Crystal record: Sc4Tl4Te7Se (R3m)

This crystal was derived from ScInTe2 (R3m) by replacing 12.5% of the Te by Se in an ordered pattern, then replacing In by Tl.

Method
The geometry is from PBEsol (VASP, 520 eV cutoff) under symmetry constraints. Single-point runs followed with the hybrid HSE06 (VASP) and r2SCAN (GPAW). Values from the machine-learned potential PET-OMAD-S follow a separate relaxation.

Computing times, on virtual CPUs of a shared Intel Xeon server
Method | k-points | One run
PBEsol (VASP) | 4×4×4 | not given
r2SCAN (GPAW) | 4×4×4 | 22 min on 8 CPUs
r2SCANh (VASP) | 2×2×2 | not given
HSE06 (VASP) | 2×2×2 | not given
PET-OMAD-S | n/a | under 1 s on 1 CPU
One run is the wall time to compute the 16-atom cell from scratch, at fixed geometry with those k-points, plus any analysis of its bands, orbitals and charges, which differs between methods.

Spin-orbit coupling is left out of the properties listed below, though the crystal holds Te and Tl.

Structure
The crystal is trigonal (R3m). Its primitive cell in extended XYZ format, in Å:
16
Lattice="-8.229 0 0 -4.1145 -7.1266 0 4.1145 -2.3755 8.0671" pbc="T T T"
Sc -4.115 -2.376 8.041
Sc 1.978 -5.893 8.03
Sc 0 -2.467 8.03
Sc -1.978 -5.893 8.03
Tl -1.936 -5.869 4.021
Tl 0 -2.515 4.021
Tl -6.293 -5.869 4.021
Tl -4.115 -2.376 4.025
Se 0 -4.751 6.596
Te -2.065 -8.31 6.364
Te -4.115 -4.759 6.364
Te -6.165 -8.31 6.364
Te -6.195 -1.174 1.683
Te -8.229 -4.751 1.519
Te -2.034 -1.174 1.683
Te -4.115 -4.778 1.683

Properties
Band gap (eV): PBEsol gives 0.00, HSE06 gives 0.47, r2SCAN gives 0.18
Formation energy (eV/atom): PBEsol gives −0.926, PET-OMAD-S gives −0.936
Volume per atom (Å³): PBEsol gives 29.57, PET-OMAD-S gives 29.57
Bulk modulus (GPa): PET-OMAD-S gives 37

It has no band gap in PBEsol.

Stability
At 0 K, PET-OMAD-S finds no imaginary vibration in a supercell of 64 atoms.